Orthorhombic HfTi2Ni4Sb4 from first principles

This crystal was modelled from HfTi2Pt4Sb4 (I-42m) by rearranging the Ti and Hf atoms into a pattern of space group Ama2, then replacing Pt by Ni.

We optimised the atoms and lattice with plane-wave HSE06 in VASP, keeping the symmetry. We then ran MS2 (VASP) on the result. For comparison we relaxed it with r2SCAN (VASP) and the machine-learned potential PET-OMat-S.

Computing times, on virtual CPUs of a shared Intel Xeon server
Method | k-points | One run
HSE06 (VASP) | 2×2×2 | not given
r2SCAN (VASP) | 3×3×3 | not given
MS2 (VASP) | 3×3×3 | not given
PET-OMat-S | n/a | under 1 s on 1 CPU
PBEsol+DMFT (w2dynamics) | 6×6×4 | 28 min on 16 CPUs
One run is the wall time to compute the 22-atom cell from scratch, at fixed geometry with those k-points, plus any analysis of its bands, orbitals and charges, which differs between methods. Semilocal runs correct the energies, forces and stresses of HSE06 (VASP) for a coarse k-mesh, and a single run's time leaves them out. DMFT's k-points and times are for primitive cells, which can have fewer atoms, and one run covers its bands and all the iterations of its loop.

The properties listed below are for a state with no moment on Ni. Spin-orbit coupling is left out of the properties listed below, though the crystal holds Sb. The HSE06 k-mesh is coarse, which can put its gap about 0.05 eV off.

data_HfTi2Ni4Sb4
_symmetry_space_group_name_H-M 'Ama2'
_symmetry_Int_Tables_number 40
_cell_length_a 8.349
_cell_length_b 8.348
_cell_length_c 11.67
_cell_angle_alpha 90
_cell_angle_beta 90
_cell_angle_gamma 90
loop_
_atom_site_label
_atom_site_fract_x
_atom_site_fract_y
_atom_site_fract_z
Ti1 0 0 0.5007
Hf1 0 0 0.9998
Sb1 0 0 0.2527
Sb2 0 0 0.7477
Sb3 0.25 0.2545 0.0132
Sb4 0.25 0.2463 0.4868
Ti2 0.25 0.2487 0.7499
Ni1 0.75 0.0132 0.3792
Ni2 0.25 0.0138 0.8754
Ni3 0.0135 0.2465 0.6224

Property | Method and value
Band gap (eV) | HSE06 gives 0.78, r2SCAN gives 0.65, MS2 gives 0.51
Formation energy (eV/atom) | HSE06 gives −0.700, r2SCAN gives −0.643, PET-OMat-S gives −0.542
Volume per atom (Å³) | HSE06 gives 18.49, r2SCAN gives 18.77, PET-OMat-S gives 19.11
Bulk modulus (GPa) | PET-OMat-S gives 106
Harmonic-mean electron mass (m_e) | r2SCAN gives 1.301

In HSE06 the gap is nearly direct; the conduction edge is mainly Ni d and Ti d. Dynamical mean-field theory (PBEsol+DMFT in w2dynamics; U = 8.5 eV and J = 0.93 eV on Ni d; U = 3.7 eV and J = 0.57 eV on Ti d; a static U of 2 eV on Sb p) describes the paramagnet at 600 K. Such results depend on U and J, and a gap is typically 0.6 eV off. The paramagnet is an insulator, whose states are 62% Ti and Ni d just below the gap and 78% just above. It has a gap of about 0.5 eV and no large unscreened d moment.

At 0 K, PET-OMat-S finds no imaginary vibration at the zone centre.